Relaxed structures: Fe6PtNi

Biaxial strain was applied to Fe6PtNi in the (110) plane. Positive strain is tensile. The atoms and the rest of the lattice relaxed, so that the only stress is the imposed one.

Fe6PtNi (P4/mmm), -0.75% biaxial strain in the (110) plane, spin-polarized, relaxed in PBEsol (VASP):
{"group": "Cmmm", "cell": {"a": 5.485, "b": 5.582, "c": 6.138}, "sites": [["Fe", "2b", 0, 0.5, 0], ["Fe", "2c", 0, 0.5, 0.5], ["Fe", "8m", 0.25, 0.25, 0.2373], ["Ni", "2a", 0, 0, 0], ["Pt", "2d", 0, 0, 0.5]]}

Fe6PtNi (P4/mmm), -1.5% biaxial strain in the (110) plane, spin-polarized, relaxed in PBEsol (VASP):
{"group": "Cmmm", "cell": {"a": 5.443, "b": 5.641, "c": 6.091}, "sites": [["Fe", "2b", 0, 0.5, 0], ["Fe", "2c", 0, 0.5, 0.5], ["Fe", "8m", 0.25, 0.25, 0.2373], ["Ni", "2a", 0, 0, 0], ["Pt", "2d", 0, 0, 0.5]]}

Fe6PtNi (P4/mmm), -2.25% biaxial strain in the (110) plane, spin-polarized, relaxed in PBEsol (VASP):
{"group": "Cmmm", "cell": {"a": 5.402, "b": 5.704, "c": 6.045}, "sites": [["Fe", "2b", 0, 0.5, 0], ["Fe", "2c", 0, 0.5, 0.5], ["Fe", "8m", 0.25, 0.25, 0.2372], ["Ni", "2a", 0, 0, 0], ["Pt", "2d", 0, 0, 0.5]]}

Fe6PtNi (P4/mmm), -2.25% biaxial strain in the (110) plane, other dimensions held, spin-polarized, relaxed in PBEsol (VASP):
{"group": "Cmmm", "cell": {"a": 5.402, "b": 5.526, "c": 6.045}, "sites": [["Fe", "2b", 0, 0.5, 0], ["Fe", "2c", 0, 0.5, 0.5], ["Fe", "8m", 0.25, 0.25, 0.2366], ["Ni", "2a", 0, 0, 0], ["Pt", "2d", 0, 0, 0.5]]}
